Computed properties of Sb4Se4Br3Cl (P3m1)

Sb4Se4Br3Cl was built from SbSeCl (P3m1) by replacing 75% of the Cl by Br in an ordered pattern.

Method
We optimised the atoms and lattice with plane-wave HSE06+D3 in VASP, keeping the symmetry. For comparison we relaxed it with r2SCAN+D3(BJ) (our DFT code) and the machine-learned potential PET-OMat-S+D3(BJ).

Computing times, on virtual CPUs of a shared AMD EPYC server
Method | k-points | One run
HSE06+D3 (VASP) | 2×2×2 | not given
r2SCAN+D3(BJ) (our DFT code) | 4×4×4 | 59 s on 1 CPU
r2SCAN (VASP) | 4×4×4 | not given
HSE03 (VASP) | 3×2×2 | not given
PET-OMat-S+D3(BJ) | n/a | under 1 s on 1 CPU
One run is the wall time to compute the 12-atom cell from scratch, at fixed geometry with those k-points, plus any analysis of its bands, orbitals and charges, which differs between methods. Semilocal runs correct the energies, forces and stresses of HSE06+D3 (VASP) for a coarse k-mesh, and a single run's time leaves them out.

Spin-orbit coupling is left out of the properties listed below, though the crystal holds Sb. The formation energy's elemental references include the Br2 molecule. HSE06+D3 (VASP): In tests on layered crystals, this functional mostly had a layer's own lattice within 1%, but put the layers 2 to 3% too far apart. The HSE06+D3 k-mesh is coarse, which can put its gap about 0.1 eV off.

Structure
The crystal is trigonal (P3m1). Its primitive cell in fractional coordinates:
a, b, c = 6.459, 8.011, 8.011 Å; α, β, γ = 120°, 90°, 90°
Br 0.7165 0.335 0.165
Br 0.7165 0.335 0.6701
Br 0.7165 0.8299 0.165
Cl 0.7477 0.8333 0.6667
Se 0.2414 0.1667 0.3333
Se 0.2437 0.1647 0.8324
Se 0.2437 0.6676 0.3353
Se 0.2437 0.6676 0.8324
Sb 0.0089 0.9993 0.9987
Sb 0.0089 0.9993 0.5007
Sb 0.0095 0.5 0
Sb 0.0089 0.5013 0.5007

Properties
Property | HSE06+D3 | r2SCAN+D3(BJ) | PET-OMat-S+D3(BJ)
Band gap (eV) | 1.45 | 1.11 | n/a
Formation energy (eV/atom) | n/a | −0.557 | −0.571
Volume per atom (Å³) | 29.92 | 29.53 | 29.27
Bulk modulus (GPa) | n/a | n/a | 21
Harmonic-mean electron mass (m_e) | n/a | 0.326 | n/a

In HSE06+D3 the gap is nearly direct in this ordered cell; the conduction edge is mainly Sb p.

Stability
At 0 K, HSE06+D3 finds no imaginary vibration at the zone centre.